Monoclinic B8P2As2BiSb3 from first principles

B8P2As2BiSb3 was built from B4PAsSb2 (R3m; itself made from BAs by substitution) by replacing 25% of the Sb by Bi in an ordered pattern.

Method
We optimised the atoms and lattice with plane-wave HSE06 in VASP, keeping the symmetry. For comparison we relaxed it with r2SCAN (VASP).

Computing times, on virtual CPUs of a shared Intel Xeon server
Method | k-points | One run
HSE06 (VASP) | 5×3×2 | 5.9 min on 16 CPUs
r2SCAN (VASP) | 7×4×2 | 5.2 min on 1 CPU
revTPSS (VASP) | 7×4×2 | 7.5 min on 1 CPU
mBEEF (VASP) | 7×4×2 | 6.1 min on 1 CPU
M08-HX (VASP) | 4×2×1 | 6.6 min on 2 CPUs
One run is the wall time to compute the 16-atom cell from scratch, at fixed geometry with those k-points, plus any analysis of its bands, orbitals and charges, which differs between methods. Semilocal runs correct the energies, forces and stresses of HSE06 (VASP) for a coarse k-mesh, and a single run's time leaves them out.

Spin-orbit coupling is left out of the properties listed below, though the crystal holds Bi and Sb. The formation energy's elemental references include orthorhombic P. The HSE06 k-mesh is coarse, which can put its gap about 0.05 eV off.

Structure
Monoclinic, Pm (No. 6), with a = 6.093 Å, b = 3.517 Å, c = 11.707 Å, β = 100.0°
B 1a (0.063, 0, 0.1700), 1b (0.549, 1/2, 0.1681), 1a (0.816, 0, 0.4492), 1b (0.315, 1/2, 0.4435), 1b (0.061, 1/2, 0.6814), 1a (0.560, 0, 0.6808), 1a (0.316, 0, 0.9497), 1b (0.817, 1/2, 0.9508)
P 1a (0.002, 0, 0.0027), 1b (0.499, 1/2, 0.0019)
As 1b (0.002, 1/2, 0.5037), 1a (0.500, 0, 0.5027)
Bi 1a (0.748, 0, 0.2462)
Sb 1b (0.248, 1/2, 0.2444), 1a (0.251, 0, 0.7526), 1b (0.751, 1/2, 0.7523)

Properties
Band gap (eV): HSE06 gives 0.96, r2SCAN gives 0.54
Formation energy (eV/atom): HSE06 gives 0.206, r2SCAN gives 0.216
Volume per atom (Å³): HSE06 gives 15.44, r2SCAN gives 15.65

In HSE06 the gap is indirect; the valence edge is mainly B p and Sb p. M08-HX typically makes a semiconductor's gap 2.1 eV too wide. The hybrid M08-HX in the program VASP disagrees on the band gap, giving 2.92 eV. RevTPSS in the program VASP disagrees on the band gap, giving 0.28 eV.

Stability
At 0 K, the machine-learned potential PET-OMAD-S finds no imaginary vibration in a supercell of 64 atoms. In HSE06 it is unstable against its elements.